Relaxed structures: Al2SnO5

Biaxial strain was applied to Al2SnO5 in the (001) plane. Positive strain is tensile. Indices refer to the conventional cell of the ordered crystal (P-1). The atoms and the rest of the lattice relaxed, so that the only stress is the imposed one.

Al2SnO5 (P-1), -1.6% biaxial strain in the (001) plane, relaxed in PBE (GPAW) (doubtful):
{"group": "P-1", "cell": {"a": 5.737, "b": 7.445, "c": 8.586, "alpha": 73.93, "beta": 89.42, "gamma": 78.83}, "sites": [["Al", "2i", 0.0548, 0.2786, 0.3067], ["Al", "2i", 0.1565, 0.9006, 0.9024], ["Al", "2i", 0.3547, 0.0987, 0.6035], ["Al", "2i", 0.4516, 0.6971, 0.6995], ["O", "2i", 0.0389, 0.2801, 0.0872], ["O", "2i", 0.0698, 0.275, 0.5261], ["O", "2i", 0.1284, 0.8998, 0.1229], ["O", "2i", 0.1721, 0.8933, 0.6764], ["O", "2i", 0.2398, 0.5279, 0.7362], ["O", "2i", 0.2531, 0.4714, 0.255], ["O", "2i", 0.3327, 0.1027, 0.8259], ["O", "2i", 0.3662, 0.1058, 0.37], ["O", "2i", 0.4333, 0.7108, 0.9252], ["O", "2i", 0.4617, 0.7137, 0.4674], ["Sn", "2i", 0.197, 0.6999, 0.3344], ["Sn", "2i", 0.2918, 0.3109, 0.9346]]}

Al2SnO5 (P-1), -0.8% biaxial strain in the (001) plane, relaxed in PBE (GPAW) (doubtful):
{"group": "P-1", "cell": {"a": 5.783, "b": 7.506, "c": 8.537, "alpha": 73.71, "beta": 89.37, "gamma": 78.83}, "sites": [["Al", "2i", 0.0554, 0.2789, 0.3061], ["Al", "2i", 0.1554, 0.9004, 0.9023], ["Al", "2i", 0.3556, 0.0979, 0.6036], ["Al", "2i", 0.4507, 0.6971, 0.7], ["O", "2i", 0.0412, 0.2778, 0.0869], ["O", "2i", 0.0708, 0.2741, 0.5267], ["O", "2i", 0.1265, 0.8991, 0.1237], ["O", "2i", 0.173, 0.8923, 0.6762], ["O", "2i", 0.2388, 0.5289, 0.7374], ["O", "2i", 0.2545, 0.4705, 0.2553], ["O", "2i", 0.333, 0.1006, 0.8266], ["O", "2i", 0.3672, 0.1071, 0.37], ["O", "2i", 0.432, 0.7115, 0.9266], ["O", "2i", 0.4606, 0.715, 0.4662], ["Sn", "2i", 0.1968, 0.6974, 0.3352], ["Sn", "2i", 0.2939, 0.308, 0.9342]]}

Al2SnO5 (P-1), +0.8% biaxial strain in the (001) plane, relaxed in PBE (GPAW):
{"group": "P-1", "cell": {"a": 5.877, "b": 7.627, "c": 8.436, "alpha": 73.41, "beta": 89.31, "gamma": 78.83}, "sites": [["Al", "2i", 0.0553, 0.28, 0.3053], ["Al", "2i", 0.1544, 0.9001, 0.9024], ["Al", "2i", 0.3569, 0.0961, 0.6038], ["Al", "2i", 0.4502, 0.6972, 0.7011], ["O", "2i", 0.0436, 0.2746, 0.0859], ["O", "2i", 0.0714, 0.2715, 0.5284], ["O", "2i", 0.1234, 0.8988, 0.1253], ["O", "2i", 0.1759, 0.8902, 0.6761], ["O", "2i", 0.2382, 0.5308, 0.7393], ["O", "2i", 0.2558, 0.4691, 0.2564], ["O", "2i", 0.3327, 0.0973, 0.8281], ["O", "2i", 0.3687, 0.1096, 0.3697], ["O", "2i", 0.431, 0.7131, 0.9296], ["O", "2i", 0.4594, 0.7175, 0.4637], ["Sn", "2i", 0.1972, 0.6941, 0.3362], ["Sn", "2i", 0.2958, 0.304, 0.9331]]}

Al2SnO5 (P-1), +1.6% biaxial strain in the (001) plane, relaxed in PBE (GPAW):
{"group": "P-1", "cell": {"a": 5.923, "b": 7.688, "c": 8.383, "alpha": 73.3, "beta": 89.26, "gamma": 78.83}, "sites": [["Al", "2i", 0.0547, 0.2808, 0.3049], ["Al", "2i", 0.1543, 0.9, 0.9024], ["Al", "2i", 0.357, 0.0953, 0.6038], ["Al", "2i", 0.4505, 0.6973, 0.7016], ["O", "2i", 0.0441, 0.2733, 0.0853], ["O", "2i", 0.0709, 0.2699, 0.5294], ["O", "2i", 0.1217, 0.8987, 0.1261], ["O", "2i", 0.1778, 0.8891, 0.6761], ["O", "2i", 0.2385, 0.5318, 0.7401], ["O", "2i", 0.2558, 0.4684, 0.2572], ["O", "2i", 0.3325, 0.0958, 0.8289], ["O", "2i", 0.3692, 0.1108, 0.3695], ["O", "2i", 0.4312, 0.714, 0.9312], ["O", "2i", 0.4595, 0.7186, 0.4622], ["Sn", "2i", 0.1982, 0.6929, 0.3364], ["Sn", "2i", 0.2959, 0.3025, 0.9322]]}

Al2SnO5 (P-1), +1.6% biaxial strain in the (001) plane, other dimensions held, relaxed in PBE (GPAW):
{"group": "P-1", "cell": {"a": 5.923, "b": 7.688, "c": 8.498, "alpha": 73.31, "beta": 89.33, "gamma": 78.83}, "sites": [["Al", "2i", 0.0552, 0.2808, 0.305], ["Al", "2i", 0.1544, 0.8999, 0.9021], ["Al", "2i", 0.3568, 0.0962, 0.6034], ["Al", "2i", 0.4501, 0.6975, 0.7012], ["O", "2i", 0.0464, 0.272, 0.0872], ["O", "2i", 0.0697, 0.2692, 0.5283], ["O", "2i", 0.1218, 0.8974, 0.1246], ["O", "2i", 0.1776, 0.8892, 0.6776], ["O", "2i", 0.2383, 0.5315, 0.7422], ["O", "2i", 0.2562, 0.4687, 0.2593], ["O", "2i", 0.3305, 0.0983, 0.827], ["O", "2i", 0.3695, 0.1109, 0.3707], ["O", "2i", 0.4326, 0.7153, 0.9295], ["O", "2i", 0.4568, 0.7197, 0.4629], ["Sn", "2i", 0.1967, 0.6951, 0.3358], ["Sn", "2i", 0.2957, 0.3024, 0.9332]]}
